Relaxed structures: TiHfCN

The amount of Zr in strained TiHfCN was varied, by putting it in place of one Hf atom in cells of 32 and 16 atoms. In each cell the atoms and the lattice normal to the strained plane relaxed.

Zr substituting for Hf in TiHfCN (P4/mmm), under +0.5% of biaxial strain in the (001) plane (on the ordered crystal's own axes), 12.5% Zr, relaxed in PBE (Quantum ESPRESSO):
{"group": "I4/mmm", "cell": {"a": 8.919, "c": 8.999}, "sites": [["C", "4d", 0, 0.5, 0.25], ["C", "4e", 0, 0, 0.2513], ["C", "8f", 0.25, 0.25, 0.25], ["Hf", "2b", 0, 0, 0.5], ["Hf", "4c", 0, 0.5, 0], ["Hf", "8h", 0.2496, 0.2496, 0], ["N", "8i", 0, 0.2521, 0], ["N", "8j", 0, 0.2498, 0.5], ["Ti", "16n", 0, 0.25, 0.2499], ["Zr", "2a", 0, 0, 0]]}

Zr substituting for Hf in TiHfCN (P4/mmm), under +0.5% of biaxial strain in the (001) plane (on the ordered crystal's own axes), 25% Zr, relaxed in PBE (Quantum ESPRESSO):
{"group": "I4/mmm", "cell": {"a": 6.307, "c": 8.998}, "sites": [["C", "4d", 0, 0.5, 0.25], ["C", "4e", 0, 0, 0.2509], ["Hf", "2b", 0, 0, 0.5], ["Hf", "4c", 0, 0.5, 0], ["N", "8h", 0.2483, 0.2483, 0.5], ["Ti", "8f", 0.25, 0.25, 0.25], ["Zr", "2a", 0, 0, 0]]}
